Relaxed structures: BaZrNb2O8

Films of BaZrNb2O8 were cut with (10-10) or (11-20) faces. Each has the bulk's composition, and bare surfaces. Indices refer to the conventional cell of the ordered crystal (P-3m1). The in-plane lattice was held at the bulk's, and all atoms relaxed.

BaZrNb2O8 (P-3m1), relaxed in PBEsol:
{"group": "P-3m1", "cell": {"a": 5.885, "c": 7.169}, "sites": [["Ba", "1a", 0, 0, 0], ["Nb", "2d", "1/3", "2/3", 0.2414], ["O", "2d", "1/3", "2/3", 0.994], ["O", "6i", 0.1579, 0.3158, 0.3172], ["Zr", "1b", 0, 0, 0.5]]}

BaZrNb2O8 (P-3m1), relaxed in r2SCAN+D3(BJ)-ATM:
{"group": "P-3m1", "cell": {"a": 5.889, "c": 7.212}, "sites": [["Ba", "1a", 0, 0, 0], ["Nb", "2d", "1/3", "2/3", 0.2419], ["O", "2d", "1/3", "2/3", 0.9957], ["O", "6i", 0.1583, 0.3166, 0.3182], ["Zr", "1b", 0, 0, 0.5]]}

The (11-20) surface of BaZrNb2O8 (P-3m1), 8.8 Å film, relaxed in r2SCAN:
36
Lattice="7.2449 0 0 0 10.2225 0 0 0 21.6734" pbc="T T F"
O 5.081 4.892 6.545
O 2.164 5.33 6.545
O 6.733 2.257 7.731
Ba 0 5.111 7.698
O 0.512 7.965 7.731
Nb 5.12 1.615 7.849
Zr 3.622 5.111 7.756
Nb 2.125 8.607 7.849
O 3.927 2.889 8.06
O 3.318 7.333 8.06
O 5.058 0.446 9.298
O 2.13 4.524 9.335
O 5.115 5.699 9.335
O 2.187 9.777 9.298
Ba 0 0 10.837
Zr 3.622 0 10.837
O 2.995 1.895 10.837
O 0.252 2.74 10.837
Nb 1.901 3.46 10.837
Nb 5.344 6.763 10.837
O 6.993 7.483 10.837
O 4.25 8.328 10.837
O 2.13 4.524 12.338
O 5.115 5.699 12.338
O 5.058 0.446 12.376
O 2.187 9.777 12.376
O 3.927 2.889 13.614
O 3.318 7.333 13.614
Nb 5.12 1.615 13.825
Nb 2.125 8.607 13.825
O 6.733 2.257 13.943
Zr 3.622 5.111 13.917
O 0.512 7.965 13.943
Ba 0 5.111 13.976
O 5.081 4.892 15.128
O 2.164 5.33 15.128

The (11-20) surface of BaZrNb2O8 (P-3m1), 8.8 Å film, relaxed in PBEsol:
36
Lattice="7.1688 0 0 0 10.1935 0 0 0 21.6734" pbc="T T F"
O 5.002 4.926 6.563
O 2.167 5.267 6.563
O 6.619 2.225 7.614
Ba 0 5.097 7.596
O 0.55 7.969 7.614
Nb 5.012 1.583 7.829
Zr 3.584 5.097 7.844
Nb 2.156 8.611 7.829
O 3.881 2.907 8.097
O 3.287 7.287 8.097
O 5.012 0.473 9.321
O 2.035 4.505 9.331
O 5.133 5.689 9.331
O 2.157 9.72 9.321
Ba 0 0 10.837
Zr 3.584 0 10.837
O 2.89 1.874 10.837
O 0.172 2.698 10.837
Nb 1.808 3.435 10.837
Nb 5.361 6.758 10.837
O 6.997 7.495 10.837
O 4.279 8.32 10.837
O 2.035 4.505 12.342
O 5.133 5.689 12.342
O 5.012 0.473 12.353
O 2.157 9.72 12.353
O 3.881 2.907 13.576
O 3.287 7.287 13.576
Nb 5.012 1.583 13.844
Zr 3.584 5.097 13.829
Nb 2.156 8.611 13.844
O 6.619 2.225 14.06
Ba 0 5.097 14.077
O 0.55 7.969 14.06
O 5.002 4.926 15.11
O 2.167 5.267 15.11

The (11-20) surface of BaZrNb2O8 (P-3m1), 8.8 Å film, relaxed in r2SCAN+D3(BJ)-ATM:
36
Lattice="7.2124 0 0 0 10.2002 0 0 0 21.6734" pbc="T T F"
O 5.058 4.875 6.544
O 2.155 5.325 6.544
O 6.714 2.25 7.737
Ba 0 5.1 7.7
O 0.498 7.951 7.737
Zr 3.606 5.1 7.763
Nb 5.101 1.609 7.85
Nb 2.112 8.591 7.85
O 3.907 2.881 8.068
O 3.306 7.319 8.068
O 5.038 0.44 9.298
O 2.116 4.519 9.336
O 5.097 5.681 9.336
O 2.175 9.761 9.298
Ba 0 0 10.837
Zr 3.606 0 10.837
O 2.977 1.893 10.837
O 0.233 2.741 10.837
Nb 1.883 3.456 10.837
Nb 5.329 6.744 10.837
O 6.98 7.46 10.837
O 4.236 8.307 10.837
O 2.116 4.519 12.337
O 5.097 5.681 12.337
O 5.038 0.44 12.375
O 2.175 9.761 12.375
O 3.907 2.881 13.606
O 3.306 7.319 13.606
Nb 5.101 1.609 13.823
Nb 2.112 8.591 13.823
O 6.714 2.25 13.937
Zr 3.606 5.1 13.911
O 0.498 7.951 13.937
Ba 0 5.1 13.973
O 5.058 4.875 15.129
O 2.155 5.325 15.129
